Computed properties of TaNbNP (Imm2)

TaNbNP was modelled from TaNbAsP (Imm2; itself made from NbP by substitution) by replacing As by N.

How was it computed?
The geometry is from PBEsol (VASP, 520 eV cutoff) under symmetry constraints. Values from the machine-learned potential PET-OMat-S follow a separate relaxation.

Computing times, on virtual CPUs of a shared server
Method | k-points | One run
PBEsol (VASP) | 10×10×10 | 90 s on 1 CPU
PET-OMat-S | n/a | under 1 s on 1 CPU
One run is the wall time to compute the 4-atom cell from scratch, at fixed geometry with those k-points, plus any analysis of its bands, orbitals and charges, which differs between methods.

The density of states is a broadened average over interpolated bands, and can be 20% or more from the value at the Fermi level itself. The formation energy's elemental references include orthorhombic P.

Where are the atoms?
The crystal is orthorhombic (Imm2). Its primitive cell in POSCAR format:
TaNbNP
1.0
0 0 3.1487
0 -3.0136 0
5.5166 -1.5068 1.5743
P N Nb Ta
1 1 1 1
Direct
0.8362 0.3362 0.3276
0.0834 0.0834 0.8332
0.5108 0.5108 0.9784
0.2348 0.7348 0.5303

What does the calculation predict?
Property | Method and value
Formation energy (eV/atom) | PBEsol gives −0.979, PET-OMat-S gives −0.817
Volume per atom (Å³) | PBEsol gives 13.09, PET-OMat-S gives 13.59
Bulk modulus (GPa) | PET-OMat-S gives 229
Density of states at E_F (states/eV per atom) | PBEsol gives 0.12

It has no band gap in PBEsol, and the states at the Fermi level are mainly Nb d and Ta d.

What is known of its stability?
At 0 K, PET-OMat-S finds no imaginary vibration in a supercell of 16 atoms.